Computed properties of SrMgSbH (P3m1)

This crystal was modelled from SrZnSbH (P3m1) by replacing Zn by Mg.

We optimised the atoms and lattice with plane-wave r2SCAN in VASP, keeping the symmetry. For comparison we relaxed it with the hybrid HSE06 (VASP).

Computing times, on virtual CPUs of a shared Intel Xeon server
Method | k-points | One run
r2SCAN (VASP) | 7×7×6 | not given
TASK (GPAW) | 7×7×6 | 87 s on 2 CPUs
HLE17 (VASP) | 7×7×6 | not given
DD-r2SCANH (VASP) | 4×4×3 | not given
HSE06 (VASP) | 4×4×3 | not given
One run is the wall time to compute the 4-atom cell from scratch, at fixed geometry with those k-points, plus any analysis of its bands, orbitals and charges, which differs between methods. One run of DD-r2SCANH (VASP) leaves out the run for its permittivity. Semilocal runs correct the energies, forces and stresses of HSE06 (VASP) for a coarse k-mesh, and a single run's time leaves them out.

Spin-orbit coupling is left out of the gap, though the crystal holds Sb. A mobility here is the drift mobility that phonons alone allow, with no impurities, defects or alloy disorder; a Hall mobility can be 0.6 to 2 times that. It is from the Boltzmann equation at the r2SCAN geometry, with bands fitted to a separate HSE06 run and spin–orbit coupling added. The phonons and couplings are PBEsol's, as the program for them takes no meta-GGA. The phonons are adjusted to match the speeds of sound and zone-centre vibrations of r2SCAN (VASP), and PBEsol's permittivity is lowered by a rule tuned to measured ones. In tests with r2SCAN the mobility was 0.7 to 1.2 times the highest measured one for the purest crystals (Si, Ge, GaAs and InP). Across 33 crystals this ratio was typically 1.3, as it was with PBEsol, and between 0.8 and 5 in four cases out of five. A change of under about 10% can be numerical. The HSE06 k-mesh is coarse, which can put its gap about 0.05 eV off.

data_SrMgSbH
_symmetry_space_group_name_H-M 'P3m1'
_symmetry_Int_Tables_number 156
_cell_length_a 4.657
_cell_length_b 4.657
_cell_length_c 5.045
_cell_angle_alpha 90
_cell_angle_beta 90
_cell_angle_gamma 120
loop_
_atom_site_label
_atom_site_fract_x
_atom_site_fract_y
_atom_site_fract_z
H1 0.3333 0.6667 0.0556
Mg1 0.3333 0.6667 0.4316
Sr1 0 0 0.9865
Sb1 0.6667 0.3333 0.5447

Band gap (eV): r2SCAN gives 1.89, HSE06 gives 2.05
Formation energy (eV/atom): r2SCAN gives −0.810, HSE06 gives −0.756
Volume per atom (Å³): r2SCAN gives 23.69, HSE06 gives 23.50
Electron mobility at 300 K (mean over directions), in cm²/(V s): r2SCAN gives 125

In r2SCAN the gap is indirect; the valence edge is mainly Sb p and H s. TASK in the program GPAW disagrees on the band gap, giving 2.86 eV. Local-orbital LDA in the program SIESTA disagrees on the band gap, giving 1.19 eV.

At 0 K, r2SCAN finds no imaginary vibration at the zone centre.